Trigonal HgPbO3 from first principles

HgPbO3 was modelled from HgGeO3 (R32; itself made from Al2O3 by substitution) by replacing Ge by Pb.

The geometry is from r2SCAN (VASP, 520 eV cutoff) under symmetry constraints. Values from PBE (VASP) and the machine-learned potential SevenNet-l3i5 follow a separate relaxation.

Computing times, on virtual CPUs of a shared server
Method | k-points | One run
r2SCAN (VASP) | 8×8×8 | not given
r2SCAN (GPAW) | 8×8×8 | 5.2 min on 8 CPUs
PBE (VASP) | 8×8×8 | not given
r2SCAN+D3(BJ) (VASP) | 8×8×8 | not given
SevenNet-l3i5 | n/a | under 1 s on 1 CPU
One run is the wall time to compute the 10-atom cell from scratch, at fixed geometry with those k-points, plus any analysis of its bands, orbitals and charges, which differs between methods.

The density of states is a broadened average over interpolated bands, and can be 20% or more from the value at the Fermi level itself. The orbitals' densities at the program's own Fermi level add up to more than the r2SCAN density of states. Two such values in three are over 10% too low, and some by half.

Method | Formation energy (eV/atom) | Volume per atom (Å³) | Bulk modulus (GPa) | Density of states at E_F (states/eV per atom)
r2SCAN | −0.703 | 14.65 | n/a | 0.09
PBE | −0.570 | 15.28 | n/a | 0.15
SevenNet-l3i5 | −0.572 | 15.28 | 106 | n/a

It has no band gap in r2SCAN, and the states at the Fermi level are mainly O p and Hg d.

At 0 K, SevenNet-l3i5 finds no imaginary vibration in a supercell of 80 atoms.

The crystal is trigonal (R32). Its primitive cell in POSCAR format:
HgPbO3
1.0
2.921 1.6864 4.9561
-2.921 1.6864 4.9561
0 -3.3728 4.9561
O Pb Hg
6 2 2
Direct
0.7274 0.2726 0
0.1785 0.5 0.8215
0.2726 0 0.7274
0 0.7274 0.2726
0.5 0.8215 0.1785
0.8215 0.1785 0.5
0.8919 0.8919 0.8919
0.1081 0.1081 0.1081
0.3805 0.3805 0.3805
0.6195 0.6195 0.6195